Ti6PtAl2 (P-62m)

This crystal was built from Hf6PtAl2 (P-62m) by replacing Hf by Ti.

r2SCAN: meta-GGA DFT (VASP), gave the structure
PBEsol: plane-wave DFT (VASP), relaxed for itself
MACE-MPA-0: machine-learned potential, relaxed for itself
LAK: meta-GGA DFT (VASP), at the r2SCAN geometry

Computing times, on virtual CPUs of a shared Intel Xeon server
Method | k-points | One run
r2SCAN (VASP) | 5×5×9 | not given
r2SCAN (GPAW) | 5×5×9 | 9.5 min on 8 CPUs
PBEsol (VASP) | 5×5×9 | not given
LAK (VASP) | 5×5×9 | not given
TASK (VASP) | 5×5×9 | not given
MACE-MPA-0 | n/a | under 1 s on 1 CPU
PBEsol+DMFT (w2dynamics) | 10×6×6 | not given
One run is the wall time to compute the 9-atom cell from scratch, at fixed geometry with those k-points, plus any analysis of its bands, orbitals and charges, which differs between methods. DMFT's k-points and times are for primitive cells, which can have fewer atoms, and one run covers its bands and all the iterations of its loop.

The density of states is a broadened average over interpolated bands, and can be 20% or more from the value at the Fermi level itself.

Formation energy (eV/atom): r2SCAN gives −0.472, PBEsol gives −0.418, MACE-MPA-0 gives −0.408
Volume per atom (Å³): r2SCAN gives 16.81, PBEsol gives 16.39, MACE-MPA-0 gives 16.91
Bulk modulus (GPa): MACE-MPA-0 gives 134
Density of states at E_F (states/eV per atom): r2SCAN gives 0.89, PBEsol gives 1.03, LAK gives 0.81

It has no band gap in r2SCAN, and the states at the Fermi level are mainly Ti d. Dynamical mean-field theory (PBEsol+DMFT in w2dynamics; U = 3.7 eV and J = 0.57 eV on Ti d) describes the paramagnet at 600 K. Such results depend on U and J. The paramagnet is a Fermi liquid. It has a mass enhancement of 1.2 and no large unscreened d moment.

At 0 K, MACE-MPA-0 finds no imaginary vibration in a supercell of 36 atoms.

The crystal is hexagonal (P-62m). Its primitive cell in extended XYZ format, in Å:
9
Lattice="6.5064 3.7564 0 -6.5064 3.7564 0 0 0 3.0944" pbc="T T T"
Al 2.169 3.756 1.547
Al -2.169 3.756 1.547
Ti -3.93 2.269 0
Ti 3.93 2.269 0
Ti 0 2.975 0
Ti -1.78 1.028 1.547
Ti 1.78 1.028 1.547
Ti 0 5.457 1.547
Pt 0 0 0